Relaxed structures: PtAu

In PtAu, every Pt atom was replaced by Cu, Ru or Pd. Each began in the structure of PtAu, and the atoms and the lattice relaxed within its symmetry.

PtAu (P-3m1), relaxed in r2SCAN (our DFT code):
{"group": "P-3m1", "cell": {"a": 2.799, "c": 9.662}, "sites": [["Au", "2d", "1/3", "2/3", 0.6289], ["Pt", "2d", "1/3", "2/3", 0.1214]]}

PtAu (P-3m1), relaxed in PBEsol (our DFT code):
{"group": "P-3m1", "cell": {"a": 2.783, "c": 9.549}, "sites": [["Au", "2d", "1/3", "2/3", 0.6284], ["Pt", "2d", "1/3", "2/3", 0.1216]]}

PtAu (P-3m1), relaxed in BEEF-vdW (VASP):
{"group": "P-3m1", "cell": {"a": 2.853, "c": 9.775}, "sites": [["Au", "2d", "1/3", "2/3", 0.6295], ["Pt", "2d", "1/3", "2/3", 0.1208]]}

PtAu (P-3m1), relaxed in LDA (GPAW):
{"group": "P-3m1", "cell": {"a": 2.773, "c": 9.496}, "sites": [["Au", "2d", "1/3", "2/3", 0.6292], ["Pt", "2d", "1/3", "2/3", 0.1205]]}

PtAu (P-3m1), relaxed in r2SCAN+SOC (our DFT code):
{"group": "P-3m1", "cell": {"a": 2.8, "c": 9.621}, "sites": [["Au", "2d", "1/3", "2/3", 0.6287], ["Pt", "2d", "1/3", "2/3", 0.1212]]}

PtAu (P-3m1), relaxed in HSE06 (our DFT code):
{"group": "P-3m1", "cell": {"a": 2.795, "c": 9.639}, "sites": [["Au", "2d", "1/3", "2/3", 0.6291], ["Pt", "2d", "1/3", "2/3", 0.1218]]}

CuAu (P-3m1), relaxed in r2SCAN+SOC (our DFT code):
{"group": "P-3m1", "cell": {"a": 2.777, "c": 8.887}, "sites": [["Au", "2d", "1/3", "2/3", 0.6466], ["Cu", "2d", "1/3", "2/3", 0.1075]]}

CuAu (P-3m1), relaxed in HSE06 (our DFT code):
{"group": "P-3m1", "cell": {"a": 2.804, "c": 8.928}, "sites": [["Au", "2d", "1/3", "2/3", 0.6447], ["Cu", "2d", "1/3", "2/3", 0.109]]}

RuAu (P-3m1), relaxed in PBEsol (our DFT code):
{"group": "P-3m1", "cell": {"a": 2.766, "c": 9.223}, "sites": [["Au", "2d", "1/3", "2/3", 0.6372], ["Ru", "2d", "1/3", "2/3", 0.1057]]}

RuAu (P-3m1), relaxed in BEEF-vdW (VASP):
{"group": "P-3m1", "cell": {"a": 2.821, "c": 9.476}, "sites": [["Au", "2d", "1/3", "2/3", 0.6391], ["Ru", "2d", "1/3", "2/3", 0.1039]]}

RuAu (P-3m1), relaxed in LDA (GPAW):
{"group": "P-3m1", "cell": {"a": 2.755, "c": 9.173}, "sites": [["Au", "2d", "1/3", "2/3", 0.6378], ["Ru", "2d", "1/3", "2/3", 0.1051]]}

RuAu (P-3m1), relaxed in r2SCAN+SOC (our DFT code):
{"group": "P-3m1", "cell": {"a": 2.777, "c": 9.325}, "sites": [["Au", "2d", "1/3", "2/3", 0.6382], ["Ru", "2d", "1/3", "2/3", 0.1047]]}

RuAu (P-3m1), relaxed in HSE06 (our DFT code):
{"group": "P-3m1", "cell": {"a": 2.769, "c": 9.326}, "sites": [["Au", "2d", "1/3", "2/3", 0.6387], ["Ru", "2d", "1/3", "2/3", 0.1029]]}

PdAu (P-3m1), relaxed in r2SCAN (our DFT code):
{"group": "P-3m1", "cell": {"a": 2.824, "c": 9.435}, "sites": [["Au", "2d", "1/3", "2/3", 0.6324], ["Pd", "2d", "1/3", "2/3", 0.1197]]}

PdAu (P-3m1), relaxed in PBEsol (our DFT code):
{"group": "P-3m1", "cell": {"a": 2.798, "c": 9.342}, "sites": [["Au", "2d", "1/3", "2/3", 0.6317], ["Pd", "2d", "1/3", "2/3", 0.1199]]}

PdAu (P-3m1), relaxed in r2SCAN+SOC (our DFT code):
{"group": "P-3m1", "cell": {"a": 2.82, "c": 9.412}, "sites": [["Au", "2d", "1/3", "2/3", 0.6319], ["Pd", "2d", "1/3", "2/3", 0.1201]]}

PdAu (P-3m1), relaxed in HSE06 (our DFT code):
{"group": "P-3m1", "cell": {"a": 2.833, "c": 9.387}, "sites": [["Au", "2d", "1/3", "2/3", 0.6318], ["Pd", "2d", "1/3", "2/3", 0.1207]]}

CuAu (P-3m1), held on the lattice of PtAu, relaxed in r2SCAN (our DFT code):
{"group": "P-3m1", "cell": {"a": 2.799, "c": 9.663}, "sites": [["Au", "2d", "1/3", "2/3", 0.6623], ["Cu", "2d", "1/3", "2/3", 0.1016]]}

CuAu (P-3m1), held on the lattice of PtAu, relaxed in PBEsol (our DFT code):
{"group": "P-3m1", "cell": {"a": 2.783, "c": 9.548}, "sites": [["Au", "2d", "1/3", "2/3", 0.6555], ["Cu", "2d", "1/3", "2/3", 0.1045]]}

CuAu (P-3m1), held on the lattice of PtAu, relaxed in r2SCAN+SOC (our DFT code):
{"group": "P-3m1", "cell": {"a": 2.8, "c": 9.621}, "sites": [["Au", "2d", "1/3", "2/3", 0.6613], ["Cu", "2d", "1/3", "2/3", 0.1024]]}

CuAu (P-3m1), held on the lattice of PtAu, relaxed in HSE06 (our DFT code):
{"group": "P-3m1", "cell": {"a": 2.795, "c": 9.64}, "sites": [["Au", "2d", "1/3", "2/3", 0.6535], ["Cu", "2d", "1/3", "2/3", 0.1054]]}
